Relaxed structures: AgCu2Al

Films of AgCu2Al with (110) faces were cut to different thicknesses. Each has the bulk's composition, and bare surfaces. The in-plane lattice was held at the bulk's, and all atoms relaxed.

AgCu2Al (P4mm), relaxed in r2SCAN:
{"group": "P4mm", "cell": {"a": 3.019, "c": 5.993}, "sites": [["Ag", "1a", 0, 0, 0.4896], ["Al", "1b", 0.5, 0.5, 0.7757], ["Cu", "1a", 0, 0, 0.0018], ["Cu", "1b", 0.5, 0.5, 0.2151]]}

AgCu2Al (P4mm), relaxed in PBEsol:
{"group": "P4mm", "cell": {"a": 3.019, "c": 5.908}, "sites": [["Ag", "1a", 0, 0, 0.4898], ["Al", "1b", 0.5, 0.5, 0.7734], ["Cu", "1a", 0, 0, 0.0024], ["Cu", "1b", 0.5, 0.5, 0.2165]]}

The (110) surface of AgCu2Al (P4mm), 4.3 Å film, relaxed in r2SCAN (doubtful: the cells may differ in a second way, such as a distortion that only some of them made, so their differences needn't come from the stated change):
8
Lattice="5.9906 0 0 0 4.27 0 0 0 15.1733" pbc="T T F"
Cu 0.046 2.135 6.416
Al 1.323 0 6.537
Ag 3.004 2.135 6.455
Cu 4.721 0 6.712
Cu 4.721 2.135 8.461
Al 1.323 2.135 8.636
Ag 3.004 0 8.718
Cu 0.046 0 8.757

The (110) surface of AgCu2Al (P4mm), 4.3 Å film, relaxed in PBEsol (doubtful: the cells may differ in a second way, such as a distortion that only some of them made, so their differences needn't come from the stated change):
8
Lattice="5.9079 0 0 0 4.2694 0 0 0 15.1733" pbc="T T F"
Cu 0.044 2.135 6.435
Al 1.328 0 6.505
Ag 2.958 2.135 6.458
Cu 4.637 0 6.704
Cu 4.637 2.135 8.47
Cu 0.044 0 8.739
Ag 2.958 0 8.715
Al 1.328 2.135 8.668

The (110) surface of AgCu2Al (P4mm), 6.5 Å film, relaxed in r2SCAN:
12
Lattice="5.9906 0 0 0 4.27 0 0 0 17.3465" pbc="T T F"
Al 1.336 0 6.424
Ag 3.033 2.135 6.505
Cu 4.707 0 6.633
Cu 0.007 2.135 6.603
Cu 0.068 0 8.673
Ag 3.002 0 8.673
Al 1.375 2.135 8.673
Cu 4.669 2.135 8.673
Cu 4.707 0 10.713
Cu 0.007 2.135 10.743
Ag 3.033 2.135 10.842
Al 1.336 0 10.923

The (110) surface of AgCu2Al (P4mm), 6.5 Å film, relaxed in PBEsol:
12
Lattice="5.9079 0 0 0 4.2694 0 0 0 17.3465" pbc="T T F"
Al 1.332 0 6.404
Ag 2.991 2.135 6.516
Cu 4.631 0 6.63
Cu 0.004 2.135 6.592
Cu 0.065 0 8.673
Ag 2.956 0 8.673
Al 1.363 2.135 8.673
Cu 4.603 2.135 8.673
Cu 4.631 0 10.717
Cu 0.004 2.135 10.755
Ag 2.991 2.135 10.831
Al 1.332 0 10.943

The (110) surface of AgCu2Al (P4mm), 8.7 Å film, relaxed in r2SCAN (doubtful: the cells may differ in a second way, such as a distortion that only some of them made, so their differences needn't come from the stated change):
16
Lattice="5.9906 0 0 0 4.27 0 0 0 19.5198" pbc="T T F"
Cu 0.017 2.135 6.448
Al 1.308 0 6.518
Ag 3.034 2.135 6.475
Cu 4.744 0 6.722
Al 1.347 2.135 8.548
Cu 4.695 2.135 8.532
Ag 3.027 0 8.759
Cu 0.014 0 8.881
Cu 0.014 2.135 10.638
Ag 3.027 2.135 10.76
Al 1.347 0 10.972
Cu 4.695 0 10.988
Cu 4.744 2.135 12.798
Ag 3.034 0 13.045
Al 1.308 2.135 13.002
Cu 0.017 0 13.072

The (110) surface of AgCu2Al (P4mm), 8.7 Å film, relaxed in PBEsol (doubtful: the cells may differ in a second way, such as a distortion that only some of them made, so their differences needn't come from the stated change):
16
Lattice="5.9079 0 0 0 4.2694 0 0 0 19.5198" pbc="T T F"
Cu 0.014 2.135 6.431
Al 1.31 0 6.492
Ag 2.991 2.135 6.463
Cu 4.667 0 6.727
Al 1.34 2.135 8.537
Cu 4.621 2.135 8.516
Ag 2.984 0 8.772
Cu 0.008 0 8.89
Cu 0.008 2.135 10.63
Ag 2.984 2.135 10.748
Al 1.34 0 10.983
Cu 4.621 0 11.003
Cu 4.667 2.135 12.793
Al 1.31 2.135 13.028
Cu 0.014 0 13.089
Ag 2.991 0 13.057

The (110) surface of AgCu2Al (P4mm), 10.9 Å film, relaxed in r2SCAN:
20
Lattice="5.9906 0 0 0 4.27 0 0 0 21.6931" pbc="T T F"
Al 1.331 0 6.515
Ag 3.029 2.135 6.538
Cu 0.016 2.135 6.593
Cu 4.72 0 6.686
Ag 3.031 0 8.718
Al 1.354 2.135 8.693
Cu 4.689 2.135 8.664
Cu 0.019 0 8.768
Al 1.367 0 10.847
Cu 4.684 0 10.847
Ag 3.066 2.135 10.847
Cu 5.962 2.135 10.847
Cu 0.019 0 12.925
Ag 3.031 0 12.975
Al 1.354 2.135 13
Cu 4.689 2.135 13.029
Cu 4.72 0 15.007
Cu 0.016 2.135 15.1
Al 1.331 0 15.179
Ag 3.029 2.135 15.155

The (110) surface of AgCu2Al (P4mm), 10.9 Å film, relaxed in PBEsol:
20
Lattice="5.9079 0 0 0 4.2694 0 0 0 21.6931" pbc="T T F"
Al 1.333 0 6.493
Ag 2.988 2.135 6.543
Cu 0.013 2.135 6.59
Cu 4.641 0 6.681
Ag 2.986 0 8.723
Al 1.347 2.135 8.692
Cu 4.616 2.135 8.667
Cu 0.016 0 8.761
Al 1.356 0 10.847
Cu 4.613 0 10.847
Ag 3.021 2.135 10.847
Cu 5.876 2.135 10.847
Cu 0.016 0 12.932
Ag 2.986 0 12.97
Al 1.347 2.135 13.002
Cu 4.616 2.135 13.026
Cu 4.641 0 15.012
Cu 0.013 2.135 15.103
Ag 2.988 2.135 15.15
Al 1.333 0 15.2
